Relaxed structures: HfZr3S6Se2

The amount of Bi in HfZr3S6Se2 was varied, by putting it in place of one Se atom (site 1 of 2) in cells of 48 and 24 atoms. In each cell the atoms and the lattice relaxed.

HfZr3S6Se2 (Cm), relaxed in rVV10:
{"group": "Cm", "cell": {"a": 24.65, "b": 3.723, "c": 6.443, "beta": 105.05}, "sites": [["Hf", "2a", 0.4999, 0.5, 0.0004], ["S", "2a", 0.0603, 0.5, 0.8965], ["S", "2a", 0.0608, 0, 0.3908], ["S", "2a", 0.1894, 0.5, 0.357], ["S", "2a", 0.3106, 0.5, 0.1427], ["S", "2a", 0.4394, 0, 0.105], ["S", "2a", 0.4396, 0.5, 0.6083], ["Se", "2a", 0.1807, 0, 0.847], ["Se", "2a", 0.3192, 0, 0.6527], ["Zr", "2a", 0.0002, 0.5, 0.4999], ["Zr", "2a", 0.25, 0.5, 0.7499], ["Zr", "2a", 0.25, 0, 0.2499]]}

HfZr3S6Se2 (Cm), relaxed in r2SCAN+rVV10:
{"group": "Cm", "cell": {"a": 24.721, "b": 3.692, "c": 6.389, "beta": 104.88}, "sites": [["Hf", "2a", 0.0002, 0, 0.9999], ["S", "2a", 0.0595, 0, 0.3904], ["S", "2a", 0.0596, 0.5, 0.8945], ["S", "2a", 0.1903, 0, 0.8581], ["S", "2a", 0.3097, 0, 0.6421], ["S", "2a", 0.4401, 0.5, 0.6106], ["S", "2a", 0.4407, 0, 0.1041], ["Se", "2a", 0.1822, 0.5, 0.3488], ["Se", "2a", 0.3178, 0.5, 0.1515], ["Zr", "2a", 0.25, 0.5, 0.7501], ["Zr", "2a", 0.25, 0, 0.2501], ["Zr", "2a", 0.4997, 0, 0.4999]]}

HfZr3S6Se2 (Cm), relaxed in HSE06+D3(BJ):
{"group": "Cm", "cell": {"a": 23.817, "b": 3.644, "c": 6.3, "beta": 105.18}, "sites": [["Hf", "2a", 0.4996, 0.5, 0.0001], ["S", "2a", 0.0619, 0.5, 0.898], ["S", "2a", 0.0625, 0, 0.3924], ["S", "2a", 0.1878, 0.5, 0.3551], ["S", "2a", 0.3122, 0.5, 0.1442], ["S", "2a", 0.4376, 0, 0.1044], ["S", "2a", 0.4381, 0.5, 0.6058], ["Se", "2a", 0.1797, 0, 0.846], ["Se", "2a", 0.3203, 0, 0.6532], ["Zr", "2a", 0.0004, 0.5, 0.5002], ["Zr", "2a", 0.25, 0.5, 0.7502], ["Zr", "2a", 0.25, 0, 0.2503]]}

Bi substituting for Se (site 1 of 2) in HfZr3S6Se2 (Cm), 12.5% Bi, spin-polarized, relaxed in r2SCAN+D3(BJ):
48
Lattice="1.6362 7.3371 -6.1885 -1.6396 7.3345 6.1846 12.519 1.8311 0.0001" pbc="T T T"
Hf 1.655 7.336 -6.182
S 2.766 9.16 -4.784
Zr 7.328 7.337 -4.7
S 12.253 9.15 -4.508
Se 8.762 9.063 -3.204
Zr 0.884 5.506 -3.087
Zr 13.334 11.002 -3.099
Bi 9.124 5.516 -3.046
S 5.481 7.349 -2.961
S 5.557 10.994 -2.971
S 1.971 3.669 -1.667
S 1.942 7.354 -1.674
S 1.921 11.004 -1.687
Zr 6.51 5.498 -1.563
Zr 6.657 12.836 -1.57
Zr 6.646 9.187 -1.547
S 11.465 3.677 -1.373
S 11.465 7.32 -1.373
S 11.419 10.995 -1.374
S 7.742 3.671 -0.166
S 7.74 7.331 -0.171
S 7.719 11.013 -0.145
S 7.715 14.662 -0.146
Hf 0.063 3.667 0.023
Hf 0.019 7.336 0.007
Hf 0.01 11.003 -0.004
Se 4.479 12.831 0.026
Se 4.508 1.877 0.073
Se 4.509 9.133 0.08
Se 4.506 5.505 0.18
S 1.13 5.512 1.406
S 1.141 9.171 1.374
S 1.139 12.837 1.371
Zr 5.874 3.661 1.54
Zr 5.871 7.336 1.542
Zr 5.706 10.998 1.494
S 10.617 5.497 1.656
S 10.616 9.182 1.678
S 10.635 12.834 1.697
Se 7.159 5.499 3.003
Se 7.131 9.266 2.978
Zr 11.695 7.331 3.088
Zr -0.756 9.165 3.098
S 3.921 7.344 3.218
S 3.851 10.988 3.221
S 0.301 7.318 4.511
Zr 5.012 9.148 4.645
S 9.781 7.334 4.813

Bi substituting for Se (site 1 of 2) in HfZr3S6Se2 (Cm), 12.5% Bi, spin-polarized, relaxed in rVV10:
48
Lattice="1.6447 7.4138 -6.2305 -1.6465 7.4101 6.2256 12.5092 1.8515 -0.0183" pbc="T T T"
Hf 1.654 7.414 -6.222
S 2.791 9.255 -4.809
Zr 7.324 7.431 -4.737
S 12.224 9.246 -4.551
Se 8.802 9.204 -3.23
Zr 0.898 5.566 -3.104
Bi 9.162 5.569 -3.123
Zr 13.325 11.119 -3.138
S 5.464 7.438 -2.987
S 5.539 11.117 -2.998
S 1.997 3.707 -1.676
S 1.962 7.435 -1.683
S 1.939 11.119 -1.697
Zr 6.505 5.556 -1.592
Zr 6.664 9.285 -1.569
Zr 6.665 12.97 -1.585
S 11.438 3.719 -1.403
S 11.438 7.395 -1.405
S 11.384 11.111 -1.405
S 7.761 3.724 -0.194
S 7.76 7.394 -0.195
S 7.742 11.134 -0.134
S 7.74 14.809 -0.136
Hf 0.066 3.706 0.028
Hf 0.009 7.412 0.007
Hf 0 11.117 -0.004
Se 4.447 12.967 0.022
Se 4.475 1.894 0.055
Se 4.467 5.56 0.142
Se 4.474 9.223 0.056
S 1.146 5.572 1.421
S 1.159 9.266 1.383
S 1.157 12.97 1.381
Zr 5.86 3.702 1.542
Zr 5.857 7.411 1.542
Zr 5.686 11.094 1.493
S 10.58 5.556 1.651
S 10.578 9.28 1.676
S 10.601 12.968 1.701
Se 7.185 5.559 3.017
Se 7.158 9.324 2.993
Zr 11.679 7.408 3.091
Zr -0.749 9.257 3.124
S 3.896 7.411 3.233
S 3.822 11.091 3.237
S 0.316 7.389 4.544
Zr 5.019 9.243 4.665
S 9.738 7.412 4.824

Bi substituting for Se (site 1 of 2) in HfZr3S6Se2 (Cm), 12.5% Bi, spin-polarized, relaxed in r2SCAN+rVV10:
48
Lattice="1.6375 7.3428 -6.193 -1.6408 7.3403 6.1892 12.5461 1.8326 0.0048" pbc="T T T"
Hf 1.658 7.342 -6.186
S 2.769 9.168 -4.788
Zr 7.342 7.343 -4.701
S 12.28 9.158 -4.507
Se 8.778 9.071 -3.203
Zr 0.884 5.51 -3.09
Zr 13.362 11.01 -3.097
Bi 9.142 5.521 -3.046
S 5.493 7.354 -2.961
S 5.568 11.002 -2.971
S 1.973 3.672 -1.667
S 1.944 7.36 -1.674
S 1.924 11.012 -1.688
Zr 6.524 5.502 -1.562
Zr 6.67 12.846 -1.569
Zr 6.659 9.194 -1.546
S 11.49 3.68 -1.369
S 11.491 7.326 -1.37
S 11.446 11.004 -1.37
S 7.757 3.673 -0.164
S 7.755 7.336 -0.169
S 7.735 11.022 -0.142
S 7.73 14.673 -0.144
Hf 0.063 3.67 0.022
Hf 0.02 7.342 0.007
Hf 0.012 11.011 -0.004
Se 4.49 12.841 0.029
Se 4.519 1.878 0.076
Se 4.52 9.141 0.083
Se 4.517 5.509 0.181
S 1.131 5.517 1.406
S 1.143 9.178 1.375
S 1.141 12.847 1.372
Zr 5.886 3.664 1.544
Zr 5.883 7.342 1.546
Zr 5.721 11.006 1.498
S 10.642 5.502 1.662
S 10.641 9.189 1.684
S 10.661 12.844 1.702
Se 7.173 5.504 3.008
Se 7.146 9.272 2.983
Zr 11.722 7.337 3.095
Zr -0.758 9.172 3.101
S 3.932 7.35 3.222
S 3.862 10.997 3.225
S 0.303 7.324 4.515
Zr 5.023 9.156 4.651
S 9.807 7.34 4.822

Bi substituting for Se (site 1 of 2) in HfZr3S6Se2 (Cm), 25% Bi, relaxed in r2SCAN+D3(BJ):
24
Lattice="1.6272 3.66 -6.1719 1.627 -3.6612 -6.1726 -11.0403 -1.831 -6.2334" pbc="T T T"
S -7.442 -1.831 -14.065
Zr -2.678 -0.002 -13.915
S -1.629 -1.842 -12.535
Hf -9.352 -1.831 -12.381
Hf -9.377 1.829 -12.392
Se -4.862 -0.001 -12.318
S -8.248 -3.667 -11.01
S -8.245 0.004 -11.011
Zr -3.625 -1.849 -10.889
S 1.377 -0.001 -10.653
Se -2.209 -3.662 -9.41
Zr -10.165 -3.658 -9.307
Zr -10.163 -0.004 -9.307
Bi -1.832 -0.002 -9.275
S -5.493 -1.855 -9.166
S -5.493 1.853 -9.166
S -9.072 -1.832 -7.888
Zr -4.465 -0.001 -7.783
S 0.568 -1.825 -7.535
S 0.567 1.825 -7.534
S -3.255 -1.821 -6.362
Se -6.548 -0.001 -6.123
Zr -5.252 -1.814 -4.716
S -0.248 0 -4.488

Bi substituting for Se (site 1 of 2) in HfZr3S6Se2 (Cm), 25% Bi, relaxed in rVV10:
24
Lattice="1.6355 3.6913 -6.217 1.6344 -3.691 -6.2172 -11.0461 -1.8472 -6.2661" pbc="T T T"
S -7.413 -1.846 -14.151
Zr -2.656 -0.001 -14.007
S -1.595 -1.861 -12.618
Hf -9.349 -1.846 -12.452
Hf -9.388 1.844 -12.47
Se -4.886 -0.001 -12.412
S -8.225 -3.7 -11.073
S -8.221 0.007 -11.074
Zr -3.629 -1.868 -10.967
S 1.365 0.001 -10.723
Se -2.167 -3.693 -9.475
Zr -10.159 -3.687 -9.359
Zr -10.157 -0.006 -9.359
Bi -1.776 -0.002 -9.337
S -5.506 -1.873 -9.227
S -5.505 1.871 -9.227
S -9.054 -1.847 -7.925
Zr -4.475 -0.001 -7.834
S 0.554 -1.837 -7.594
S 0.554 1.838 -7.593
S -3.23 -1.833 -6.401
Se -6.595 -0.001 -6.175
Zr -5.264 -1.826 -4.75
S -0.265 0.001 -4.515

Bi substituting for Se (site 1 of 2) in HfZr3S6Se2 (Cm), 25% Bi, relaxed in r2SCAN+rVV10:
24
Lattice="1.6285 3.6625 -6.1759 1.6285 -3.664 -6.1768 -11.0675 -1.8322 -6.2423" pbc="T T T"
S -7.465 -1.832 -14.079
Zr -2.69 -0.002 -13.926
S -1.64 -1.843 -12.545
Hf -9.377 -1.832 -12.395
Hf -9.401 1.83 -12.405
Se -4.876 -0.001 -12.329
S -8.272 -3.669 -11.023
S -8.27 0.004 -11.023
Zr -3.638 -1.85 -10.898
S 1.38 -0.001 -10.661
Se -2.22 -3.665 -9.418
Zr -10.192 -3.66 -9.318
Zr -10.19 -0.004 -9.317
Bi -1.841 -0.002 -9.286
S -5.508 -1.856 -9.174
S -5.507 1.854 -9.174
S -9.096 -1.833 -7.898
Zr -4.477 -0.001 -7.79
S 0.569 -1.827 -7.54
S 0.568 1.826 -7.539
S -3.267 -1.823 -6.368
Se -6.563 -0.001 -6.13
Zr -5.267 -1.815 -4.722
S -0.248 0 -4.491

Bi substituting for Se (site 1 of 2) in HfZr3S6Se2 (Cm), 25% Bi, relaxed in HSE06+D3(BJ):
24
Lattice="1.5987 3.6107 -6.0801 1.6101 -3.6299 -6.0885 -10.59 -1.7999 -6.0692" pbc="T T T"
S -7.025 -1.811 -13.797
Zr -2.474 -0.01 -13.666
S -1.419 -1.838 -12.31
Hf -8.926 -1.808 -12.129
Se -4.653 -0.007 -12.114
S -7.814 -3.623 -10.766
S -7.815 0.009 -10.764
Zr -3.417 -1.832 -10.684
S 1.321 -0.018 -10.507
Se -2.006 -3.627 -9.238
Zr -9.739 -3.61 -9.106
Zr -9.736 0.002 -9.1
Bi -1.668 -0.01 -9.12
S -5.287 -1.846 -8.997
S -5.292 1.839 -8.993
S -8.631 -1.807 -7.708
Zr -4.252 -0.001 -7.631
S 0.532 -1.813 -7.442
S 0.523 1.794 -7.436
S -3.014 -1.794 -6.223
Hf -10.558 -1.799 -6.058
Se -6.311 -0.003 -6.005
Zr -5.019 -1.791 -4.597
S -0.283 -0.005 -4.432
